Relaxed structures: FeB4

In FeB4, one B atom in 32 (6-fold site) was replaced by C or Al. All runs used one cell of 40 atoms, in which the atoms and the lattice relaxed.

C substituting for B (6-fold site) in FeB4 (Pnnm), 1 in 32, relaxed in r2SCAN:
40
Lattice="-4.5449 5.1723 0 -4.6319 -5.2456 0 4.5884 0.0366 5.9489" pbc="T T T"
B -5.822 -3.633 0
C -4.186 -3.344 0
B -5.376 -2.001 0
B -3.42 -1.858 0
Fe -4.589 -0.076 0
Fe -0.076 -0.04 0
B -5.724 1.589 0
B -3.819 1.881 0
B -5.275 3.21 0
B -3.428 3.547 0
B -3.515 -4.103 1.369
B -6.188 0.623 1.442
B -5.77 -1.007 1.499
B -1.141 -0.969 1.489
B -3.043 -0.751 1.464
B -1.57 0.658 1.493
B -3.418 0.909 1.502
Fe -2.307 2.571 1.502
B -2.988 4.575 1.464
Fe -2.144 -2.584 1.606
B -3.851 -3.306 2.935
Fe 0.039 0.005 2.929
B -1.124 -3.598 2.983
B -0.704 -1.925 2.998
B -3.449 -1.65 2.981
Fe -4.55 -0.031 3.02
B -1.081 1.611 2.966
B -3.808 1.903 3.014
B -0.66 3.284 2.95
B -3.405 3.559 2.968
Fe -2.1 2.625 4.343
Fe -2.351 -2.638 4.447
B 1.17 0.946 4.447
B -1.614 -4.551 4.456
B -1.182 -0.97 4.45
B 1.545 -0.715 4.485
B -3.032 -0.634 4.485
B -1.599 0.66 4.507
B -1.097 4.24 4.46
B -3.472 1.106 4.58

C substituting for B (6-fold site) in FeB4 (Pnnm), 1 in 32, relaxed in PBEsol:
40
Lattice="-4.5227 5.1921 0 -4.6068 -5.2635 0 4.5648 0.0357 5.8889" pbc="T T T"
B -5.812 -3.639 0
C -4.174 -3.348 0
B -5.309 -2.014 0
B -3.38 -1.875 0
Fe -4.552 -0.07 0
Fe -0.104 -0.049 0
B -5.734 1.599 0
B -3.817 1.903 0
B -5.235 3.206 0
B -3.387 3.559 0
B -3.497 -4.112 1.337
B -6.185 0.619 1.405
B -2.957 4.603 1.432
B -5.725 -1.004 1.483
B -1.126 -0.979 1.475
B -3.02 -0.737 1.452
B -1.575 0.647 1.478
B -3.415 0.916 1.491
Fe -2.292 2.573 1.543
Fe -2.147 -2.582 1.655
B -3.842 -3.316 2.895
Fe 0.049 0.004 2.882
B -1.06 1.605 2.939
B -0.641 3.294 2.912
B -3.396 3.58 2.935
B -1.102 -3.623 2.95
B -0.683 -1.934 2.977
B -3.438 -1.648 2.954
Fe -4.516 -0.032 3.007
B -3.8 1.912 2.994
Fe -2.104 2.646 4.234
Fe -2.334 -2.655 4.346
B -1.617 -4.581 4.411
B -1.161 -0.968 4.406
B 1.545 -0.701 4.437
B 1.15 0.952 4.398
B -1.084 4.248 4.414
B -2.999 -0.625 4.457
B -1.621 0.655 4.484
B -3.455 1.116 4.551

C substituting for B (6-fold site) in FeB4 (Pnnm), 1 in 32, relaxed in HSE06:
40
Lattice="-4.4999 5.1584 0 -4.5885 -5.2336 0 4.5442 0.0376 5.9394" pbc="T T T"
B -5.776 -3.64 0
C -4.169 -3.334 0
B -5.345 -2.009 0
B -3.384 -1.866 0
Fe -4.561 -0.072 0
Fe -0.06 -0.033 0
B -5.667 1.582 0
B -3.769 1.88 0
B -5.225 3.193 0
B -3.399 3.548 0
B -3.488 -4.074 1.359
B -5.719 -1.011 1.489
B -1.135 -0.977 1.488
B -3.024 -0.745 1.453
B -6.097 0.619 1.456
B -1.544 0.643 1.49
B -3.387 0.914 1.495
Fe -2.271 2.566 1.486
B -2.972 4.564 1.468
Fe -2.13 -2.582 1.592
B -3.789 -3.289 2.933
Fe 0.025 0.004 2.939
B -0.664 3.265 2.943
B -1.115 -3.589 2.987
B -0.708 -1.931 2.996
B -3.403 -1.636 2.977
Fe -4.519 -0.034 3.001
B -1.071 1.607 2.953
B -3.745 1.907 3.006
B -3.359 3.56 2.962
Fe -2.085 2.614 4.347
B -1.589 -4.553 4.45
B 1.157 0.952 4.444
Fe -2.316 -2.63 4.454
B -1.175 -0.973 4.45
B 1.52 -0.707 4.487
B -3.017 -0.632 4.471
B -1.552 0.656 4.484
B -1.09 4.219 4.451
B -3.444 1.122 4.581

Al substituting for B (6-fold site) in FeB4 (Pnnm), 1 in 32, relaxed in r2SCAN:
40
Lattice="-4.5618 5.3051 0 -4.5665 -5.3092 0 4.5641 0.002 6.0704" pbc="T T T"
B -5.809 -3.645 0
Al -3.757 -3.356 0
B -5.38 -1.948 0
B -3.352 -1.45 0
Fe -4.642 0.066 0
B -5.739 1.694 0
B -3.837 1.97 0
B -5.307 3.318 0
B -3.465 3.624 0
Fe -4.625 5.222 0
B -5.729 -0.992 1.502
B -1.151 -0.98 1.536
B -3.004 -0.66 1.525
B -6.063 0.689 1.529
B -1.551 0.682 1.505
B -3.417 1.003 1.502
Fe -2.314 2.669 1.539
B -3.075 4.572 1.527
Fe -2.219 -2.65 1.599
B -3.307 -4.416 1.703
B -3.814 -3.348 3.05
B -3.452 -1.676 3.015
Fe -4.553 -0.012 2.993
B -1.111 1.655 3.008
B -3.811 1.959 3.021
B -0.746 3.34 3.006
B -1.114 -3.652 3.062
B -0.748 -1.967 3.065
Fe 0.011 -0.01 3.077
B -3.449 3.631 3.056
B -3.305 0.891 4.367
Fe -2.316 -2.638 4.532
B -3.078 -0.735 4.544
B 1.56 -0.658 4.546
B -1.499 0.691 4.541
Fe -2.216 2.657 4.472
B -1.148 4.327 4.535
B -1.553 -4.626 4.565
B -1.164 -0.99 4.568
B 1.147 1.005 4.568

Al substituting for B (6-fold site) in FeB4 (Pnnm), 1 in 32, relaxed in PBEsol:
40
Lattice="-4.5203 5.3148 0 -4.5212 -5.3156 0 4.5208 0.0004 6.0465" pbc="T T T"
B -5.776 -3.654 0
Al -3.728 -3.354 0
B -5.34 -1.948 0
B -3.298 -1.448 0
Fe -4.601 0.061 0
B -5.695 1.697 0
B -3.809 1.978 0
B -5.253 3.321 0
B -3.415 3.632 0
Fe -4.577 5.232 0
B -5.662 -0.993 1.498
B -1.122 -0.983 1.532
B -2.965 -0.656 1.526
B -6.013 0.687 1.52
B -1.541 0.677 1.504
B -3.396 1.005 1.493
Fe -2.29 2.674 1.538
B -3.041 4.585 1.516
Fe -2.195 -2.651 1.596
B -3.287 -4.419 1.701
B -3.785 -3.345 3.038
B -3.409 -1.673 3.004
Fe -4.513 -0.009 2.977
B -1.114 1.655 2.996
B -3.785 1.97 3.008
B -0.732 3.339 2.993
B -3.408 3.642 3.043
B -1.114 -3.66 3.051
B -0.732 -1.976 3.053
Fe 0.008 -0.009 3.069
B -3.286 0.897 4.345
B -1.542 -4.638 4.543
Fe -2.291 -2.641 4.509
B -1.141 -0.992 4.548
B -3.042 -0.73 4.53
B 1.556 -0.656 4.52
B -1.492 0.687 4.526
Fe -2.195 2.664 4.45
B -1.122 4.332 4.515
B 1.125 1.006 4.553

Al substituting for B (6-fold site) in FeB4 (Pnnm), 1 in 32, relaxed in HSE06:
40
Lattice="-4.5042 5.3052 0 -4.5092 -5.3095 0 4.5067 0.0022 6.06" pbc="T T T"
B -5.758 -3.656 0
Al -3.723 -3.346 0
B -5.344 -1.963 0
B -3.304 -1.46 0
Fe -4.543 0.077 0
B -5.648 1.682 0
B -3.76 1.986 0
B -5.27 3.314 0
B -3.427 3.63 0
Fe -4.553 5.221 0
B -5.659 -0.993 1.499
B -1.15 -0.992 1.525
B -2.996 -0.643 1.509
B -5.955 0.688 1.528
B -1.508 0.674 1.499
B -3.363 1.016 1.509
Fe -2.296 2.676 1.534
B -3.067 4.575 1.529
Fe -2.189 -2.662 1.595
B -3.26 -4.419 1.68
B -3.738 -3.345 3.036
B -3.409 -1.673 2.999
Fe -4.495 -0.016 3.001
B -1.087 1.654 3.001
B -3.736 1.962 3.024
B -0.763 3.341 2.999
B -1.089 -3.654 3.059
B -0.765 -1.967 3.061
Fe 0.011 -0.014 3.059
B -3.406 3.635 3.061
B -3.258 0.888 4.38
Fe -2.299 -2.632 4.526
B -3.069 -0.732 4.531
B -1.448 0.69 4.531
Fe -2.186 2.645 4.465
B -1.147 4.315 4.535
B -1.51 -4.634 4.561
B -1.153 -0.99 4.561
B 1.511 -0.641 4.551
B 1.144 1.018 4.551
